Relaxed structures: Mg2FePd9

One point defect at a time was put into Mg2FePd9: Fe vacancy; Fe-on-Pd antisite (site 1 of 4); Mg-on-Pd antisite (site 3 of 4). The perfect cell has 48 atoms. Its lattice was held, and the atoms relaxed.

Mg2FePd9 (P4/mmm), spin-polarized, relaxed in r2SCAN:
{"group": "P4/mmm", "cell": {"a": 3.905, "c": 11.731}, "sites": [["Fe", "1a", 0, 0, 0], ["Mg", "2g", 0, 0, 0.3318], ["Pd", "1c", 0.5, 0.5, 0], ["Pd", "2e", 0, 0.5, 0.5], ["Pd", "2h", 0.5, 0.5, 0.3294], ["Pd", "4i", 0, 0.5, 0.1596]]}

Mg2FePd9 (P4/mmm), spin-polarized, relaxed in PBEsol:
{"group": "P4/mmm", "cell": {"a": 3.875, "c": 11.64}, "sites": [["Fe", "1a", 0, 0, 0], ["Mg", "2g", 0, 0, 0.3318], ["Pd", "1c", 0.5, 0.5, 0], ["Pd", "2e", 0, 0.5, 0.5], ["Pd", "2h", 0.5, 0.5, 0.3294], ["Pd", "4i", 0, 0.5, 0.1592]]}

A neutral Fe vacancy in Mg2FePd9 (P4/mmm), 48-atom cell, spin-polarized, relaxed in r2SCAN:
{"group": "I4/mmm", "cell": {"a": 7.811, "c": 23.461}, "sites": [["Fe", "2b", 0, 0, 0.5], ["Fe", "4c", 0, 0.5, 0], ["Mg", "4e", 0, 0, 0.1657], ["Mg", "4e", 0, 0, 0.3342], ["Mg", "8g", 0, 0.5, 0.1648], ["Pd", "8h", 0.2495, 0.2495, 0.5], ["Pd", "16m", 0.2495, 0.2495, 0.1648], ["Pd", "16n", 0, 0.2496, 0.0796], ["Pd", "16n", 0, 0.2498, 0.2502], ["Pd", "16n", 0, 0.25, 0.4202]]}

A neutral Fe vacancy in Mg2FePd9 (P4/mmm), 48-atom cell, spin-polarized, relaxed in PBEsol:
{"group": "I4/mmm", "cell": {"a": 7.75, "c": 23.279}, "sites": [["Fe", "2b", 0, 0, 0.5], ["Fe", "4c", 0, 0.5, 0], ["Mg", "4e", 0, 0, 0.1655], ["Mg", "4e", 0, 0, 0.3343], ["Mg", "8g", 0, 0.5, 0.1648], ["Pd", "8h", 0.2493, 0.2493, 0.5], ["Pd", "16m", 0.2494, 0.2494, 0.1646], ["Pd", "16n", 0, 0.2495, 0.0792], ["Pd", "16n", 0, 0.2499, 0.2502], ["Pd", "16n", 0, 0.2502, 0.4204]]}

A neutral Fe-on-Pd antisite (site 1 of 4) in Mg2FePd9 (P4/mmm), 48-atom cell, spin-polarized, relaxed in r2SCAN:
{"group": "I4/mmm", "cell": {"a": 7.811, "c": 23.461}, "sites": [["Fe", "2b", 0, 0, 0.5], ["Fe", "8h", 0.2478, 0.2478, 0], ["Mg", "16m", 0.249, 0.249, 0.3344], ["Pd", "2a", 0, 0, 0], ["Pd", "4c", 0, 0.5, 0], ["Pd", "4e", 0, 0, 0.1645], ["Pd", "4e", 0, 0, 0.336], ["Pd", "8g", 0, 0.5, 0.1644], ["Pd", "16n", 0, 0.2468, 0.4227], ["Pd", "16n", 0, 0.25, 0.2496], ["Pd", "16n", 0, 0.2509, 0.08]]}

A neutral Fe-on-Pd antisite (site 1 of 4) in Mg2FePd9 (P4/mmm), 48-atom cell, spin-polarized, relaxed in PBEsol:
{"group": "I4/mmm", "cell": {"a": 7.75, "c": 23.279}, "sites": [["Fe", "2b", 0, 0, 0.5], ["Fe", "8h", 0.2493, 0.2493, 0], ["Mg", "16m", 0.249, 0.249, 0.3344], ["Pd", "2a", 0, 0, 0], ["Pd", "4c", 0, 0.5, 0], ["Pd", "4e", 0, 0, 0.1643], ["Pd", "4e", 0, 0, 0.3359], ["Pd", "8g", 0, 0.5, 0.1642], ["Pd", "16n", 0, 0.2467, 0.4229], ["Pd", "16n", 0, 0.25, 0.2496], ["Pd", "16n", 0, 0.2508, 0.0797]]}

A neutral Mg-on-Pd antisite (site 3 of 4) in Mg2FePd9 (P4/mmm), 48-atom cell, spin-polarized, relaxed in r2SCAN:
{"group": "I4mm", "cell": {"a": 7.811, "c": 23.461}, "sites": [["Fe", "8c", 0.2492, 0.2492, 0.2501], ["Mg", "2a", 0, 0, 0.4148], ["Mg", "8c", 0.239, 0.239, 0.916], ["Mg", "8c", 0.2486, 0.2486, 0.5839], ["Pd", "2a", 0, 0, 0.0854], ["Pd", "2a", 0, 0, 0.2513], ["Pd", "2a", 0, 0, 0.5837], ["Pd", "2a", 0, 0, 0.7497], ["Pd", "2a", 0, 0, 0.9149], ["Pd", "4b", 0, 0.5, 0.0856], ["Pd", "4b", 0, 0.5, 0.2498], ["Pd", "4b", 0, 0.5, 0.4148], ["Pd", "8d", 0, 0.2488, 0.4975], ["Pd", "8d", 0, 0.2493, 0.1701], ["Pd", "8d", 0, 0.2494, 0.332], ["Pd", "8d", 0, 0.2499, 0.6703], ["Pd", "8d", 0, 0.2505, 0.829], ["Pd", "8d", 0, 0.2509, 0.0011]]}

A neutral Mg-on-Pd antisite (site 3 of 4) in Mg2FePd9 (P4/mmm), 48-atom cell, spin-polarized, relaxed in PBEsol:
{"group": "I4mm", "cell": {"a": 7.75, "c": 23.279}, "sites": [["Fe", "8c", 0.2492, 0.2492, 0.25], ["Mg", "2a", 0, 0, 0.4148], ["Mg", "8c", 0.2398, 0.2398, 0.916], ["Mg", "8c", 0.2487, 0.2487, 0.5841], ["Pd", "2a", 0, 0, 0.0854], ["Pd", "2a", 0, 0, 0.251], ["Pd", "2a", 0, 0, 0.5839], ["Pd", "2a", 0, 0, 0.7497], ["Pd", "2a", 0, 0, 0.9148], ["Pd", "4b", 0, 0.5, 0.0856], ["Pd", "4b", 0, 0.5, 0.2497], ["Pd", "4b", 0, 0.5, 0.4147], ["Pd", "8d", 0, 0.2492, 0.498], ["Pd", "8d", 0, 0.2494, 0.1703], ["Pd", "8d", 0, 0.2496, 0.3313], ["Pd", "8d", 0, 0.2499, 0.6706], ["Pd", "8d", 0, 0.2506, 0.8289], ["Pd", "8d", 0, 0.2508, 0.001]]}
